Triclinic CsRbHg2 from first principles

This crystal was modelled from CsHg (P-1) by replacing 50% of the Cs by Rb in an ordered pattern.

How was it computed?
The geometry is from r2SCAN (our DFT code, 500 eV cutoff) under symmetry constraints. Values from the hybrid HSE06 (our DFT code), PBEsol (our DFT code) and the machine-learned potential PET-MAD-S 1.6 follow a separate relaxation.

Computing times, on virtual CPUs of a shared AMD EPYC server
Method | k-points | One run
r2SCAN (our DFT code) | 5×5×5 | 89 s on 2 CPUs
r2SCAN (VASP) | 5×5×5 | not given
PBEsol (our DFT code) | 5×5×5 | 80 s on 1 CPU
r2SCAN+SOC (our DFT code) | 5×5×5 | 1.9 min on 6 CPUs
HSE12s+SOC (our DFT code) | 4×4×4 | 4.7 min on 16 CPUs
HSE06 (our DFT code) | 4×4×4 | 90 s on 4 CPUs
PET-MAD-S 1.6 | n/a | under 1 s on 1 CPU
One run is the wall time to compute the 8-atom cell from scratch, at fixed geometry with those k-points, plus any analysis of its bands, orbitals and charges, which differs between methods.

HSE06 tends to make a metal's bands too wide and its moments too large, so a GGA is often nearer to measurement. The density of states is a broadened average over interpolated bands, and can be 20% or more from the value at the Fermi level itself.

Where are the atoms?
The crystal is triclinic (P-1). Its primitive cell in POSCAR format:
CsRbHg2
1.0
7.0687 0.1042 0.0523
-0.1144 7.4657 -0.055
-1.7482 -2.4436 6.95
Rb Cs Hg
2 2 4
Direct
0.186 0.2916 0.1361
0.814 0.7084 0.8639
0.2565 0.842 0.5558
0.7435 0.158 0.4442
0.3096 0.3972 0.7128
0.6904 0.6028 0.2872
0.3595 0.7516 0.0557
0.6405 0.2484 0.9443

What does the calculation predict?
Formation energy (eV/atom): r2SCAN gives −0.252, HSE06 gives −0.215, PBEsol gives −0.214, PET-MAD-S 1.6 gives −0.234
Volume per atom (Å³): r2SCAN gives 45.83, HSE06 gives 49.47, PBEsol gives 43.50, PET-MAD-S 1.6 gives 43.71
Bulk modulus (GPa): PET-MAD-S 1.6 gives 9
Density of states within 0.4 eV of E_F (states/eV per atom): r2SCAN gives 0.65, HSE06 gives 0.56, PBEsol gives 0.63

It has no band gap in r2SCAN. It has none in HSE12s+SOC or HSE06 either.

What is known of its stability?
At 0 K, PET-MAD-S 1.6 finds no imaginary vibration in a supercell of 64 atoms. Its r2SCAN energy of mixing from CsHg and RbHg in the P-1 structure is +3 meV/atom.